In4Se5S (C2)

This crystal was built from In2S3 (R-3c) by replacing 83.3% of the S by Se in an ordered pattern.

Method
We optimised the atoms and lattice with plane-wave r2SCAN in VASP, keeping the symmetry. For comparison we relaxed it with PBEsol (GPAW) and the machine-learned potential SevenNet-l3i5.

Computing times, on virtual CPUs of a shared Intel Xeon server
Method | k-points | One run
r2SCAN (VASP) | 6×6×6 | not given
r2SCAN (GPAW) | 6×6×6 | 4.7 min on 8 CPUs
PBEsol (GPAW) | 6×6×6 | 2.4 min on 6 CPUs
SevenNet-l3i5 | n/a | under 1 s on 1 CPU
One run is the wall time to compute the 10-atom cell from scratch, at fixed geometry with those k-points, plus any analysis of its bands, orbitals and charges, which differs between methods.

The formation energy's elemental references include the S8 molecule. The density of states is a broadened average over interpolated bands, and can be 20% or more from the value at the Fermi level itself.

Properties
Formation energy (eV/atom): r2SCAN gives −0.656, PBEsol gives −0.492, SevenNet-l3i5 gives −0.453
Volume per atom (Å³): r2SCAN gives 25.27, PBEsol gives 24.75, SevenNet-l3i5 gives 26.13
Bulk modulus (GPa): SevenNet-l3i5 gives 57
Density of states within 0.4 eV of E_F (states/eV per atom): r2SCAN gives 0.28, PBEsol gives 0.30

It has no band gap in r2SCAN, and the states at the Fermi level are mainly Se p.

Stability
At 0 K, SevenNet-l3i5 finds no imaginary vibration in a supercell of 80 atoms. Its r2SCAN energy of mixing from In2S3 and In2Se3 in the R-3c structure is +5 meV/atom.

Structure
data_In4Se5S
_symmetry_space_group_name_H-M 'C2'
_symmetry_Int_Tables_number 5
_cell_length_a 11.902
_cell_length_b 6.889
_cell_length_c 7.287
_cell_angle_alpha 90
_cell_angle_beta 122.24
_cell_angle_gamma 90
loop_
_atom_site_label
_atom_site_fract_x
_atom_site_fract_y
_atom_site_fract_z
S1 0 0.9541 0.5
Se1 0 0.0479 0
Se2 0.1505 0.398 0.4972
Se3 0.1494 0.5977 0.0018
In1 0.106 0.2475 0.8095
In2 0.0987 0.7558 0.3175